Relaxed structures: Ba2CuBiO6

In Ba2CuBiO6, one Cu atom in 4 was replaced by Zn, Cd or Au. All runs used one cell of 40 atoms, in which the atoms and the lattice relaxed.

Ba2CuBiO6 (I4/mmm), relaxed in PBEsol:
{"group": "I4/mmm", "cell": {"a": 5.765, "c": 8.259}, "sites": [["Ba", "4d", 0, 0.5, 0.25], ["Bi", "2a", 0, 0, 0], ["Cu", "2b", 0, 0, 0.5], ["O", "4e", 0, 0, 0.2557], ["O", "8h", 0.2384, 0.2384, 0.5]]}

Zn substituting for Cu in Ba2CuBiO6 (I4/mmm), 1 in 4, relaxed in PBEsol:
{"group": "I4/mmm", "cell": {"a": 8.191, "c": 16.438}, "sites": [["Ba", "16m", 0.2497, 0.2497, 0.1247], ["Bi", "4c", 0, 0.5, 0], ["Bi", "4e", 0, 0, 0.2509], ["Cu", "2b", 0, 0, 0.5], ["Cu", "4d", 0, 0.5, 0.25], ["O", "4e", 0, 0, 0.1248], ["O", "4e", 0, 0, 0.3808], ["O", "8g", 0, 0.5, 0.1295], ["O", "8i", 0, 0.2462, 0], ["O", "8j", 0, 0.24, 0.5], ["O", "16n", 0, 0.2602, 0.2512], ["Zn", "2a", 0, 0, 0]]}

Cd substituting for Cu in Ba2CuBiO6 (I4/mmm), 1 in 4, spin-polarized, relaxed in PBEsol:
{"group": "I4/mmm", "cell": {"a": 8.263, "c": 16.533}, "sites": [["Ba", "16m", 0.2487, 0.2487, 0.3741], ["Bi", "4c", 0, 0.5, 0], ["Bi", "4e", 0, 0, 0.2534], ["Cd", "2a", 0, 0, 0], ["Cu", "2b", 0, 0, 0.5], ["Cu", "4d", 0, 0.5, 0.25], ["O", "4e", 0, 0, 0.13], ["O", "4e", 0, 0, 0.382], ["O", "8g", 0, 0.5, 0.1301], ["O", "8i", 0, 0.2542, 0], ["O", "8j", 0, 0.2414, 0.5], ["O", "16n", 0, 0.2594, 0.2529]]}

Au substituting for Cu in Ba2CuBiO6 (I4/mmm), 1 in 4, relaxed in PBEsol:
{"group": "C2/m", "cell": {"a": 18.13, "b": 8.614, "c": 8.117, "beta": 116.54}, "sites": [["Au", "2d", 0, 0.5, 0.5], ["Ba", "8j", 0.1267, 0.2425, 0.3709], ["Ba", "8j", 0.1279, 0.2417, 0.8831], ["Bi", "2b", 0, 0.5, 0], ["Bi", "2c", 0, 0, 0.5], ["Bi", "4i", 0.2489, 0.5, 0.7487], ["Cu", "2a", 0, 0, 0], ["Cu", "4i", 0.249, 0.5, 0.2508], ["O", "4g", 0, 0.2611, 0], ["O", "4h", 0, 0.2592, 0.5], ["O", "4i", 0.0051, 0, 0.2396], ["O", "4i", 0.0304, 0.5, 0.7687], ["O", "4i", 0.1176, 0, 0.1049], ["O", "4i", 0.119, 0.5, 0.5586], ["O", "4i", 0.132, 0.5, 0.1628], ["O", "4i", 0.1335, 0, 0.6512], ["O", "4i", 0.2366, 0, 0.5018], ["O", "4i", 0.2396, 0.5, 0.0053], ["O", "8j", 0.249, 0.2613, 0.7499]]}
